Crystal record: AgSi2P3 (Cmc21)

AgSi2P3 was built from NaSi2N3 (Cmc21) by replacing Na by Ag, then replacing N by P.

The DFT code relaxed the cell in PBE, with the DFT code's soft PAW datasets, plane waves to 420 eV, Gaussian smearing of 0.02 eV. A copy was also relaxed with the machine-learned potential PET-OMat-S.

Computing times, on virtual CPUs of a shared Intel Xeon (Granite Rapids) server
Method | k-points | One run
PBE | 5×5×5 | 88 s on 1 CPU
PET-OMat-S | n/a | under 1 s on 1 CPU
One run is the wall time to compute the 12-atom cell from scratch, at fixed geometry with those k-points, plus any analysis of its bands, orbitals and charges, which differs between methods.

The formation energy's elemental references include orthorhombic P.

Property | PBE | PET-OMat-S
Band gap (eV) | 1.02 | n/a
Formation energy (eV/atom) | −0.135 | −0.120
Volume per atom (Å³) | 19.79 | 19.84
Bulk modulus (GPa) | 84 | 81
Harmonic-mean hole mass (m_e) | 0.28 | n/a
Shear modulus (GPa) | 43 | 39
Highest TO phonon at Γ (cm⁻¹) | 496 | 492

In PBE the gap is indirect; the valence edge is mainly P p; the conduction edge is mainly Si p, P p and P s.

At 0 K, PBE finds no imaginary vibration at the zone centre.

The crystal is orthorhombic (Cmc21). Its primitive cell in extended XYZ format, in Å:
12
Lattice="5.6981 -3.3175 0 5.6981 3.3175 0 0 0 6.2825" pbc="T T T"
P 5.698 1.247 5.721
P 5.698 -1.247 2.58
P 9.355 -1.047 2.364
P 2.042 -1.047 2.364
P 9.355 1.047 5.505
P 2.042 1.047 5.505
Ag 5.698 1.172 3.256
Ag 5.698 -1.172 0.115
Si 1.889 -1.073 0.048
Si 9.507 1.073 3.189
Si 1.889 1.073 3.189
Si 9.507 -1.073 0.048

Si has 4 P at 2.22 to 2.32 Å; Ag has 4 P at 2.47 to 2.51 Å.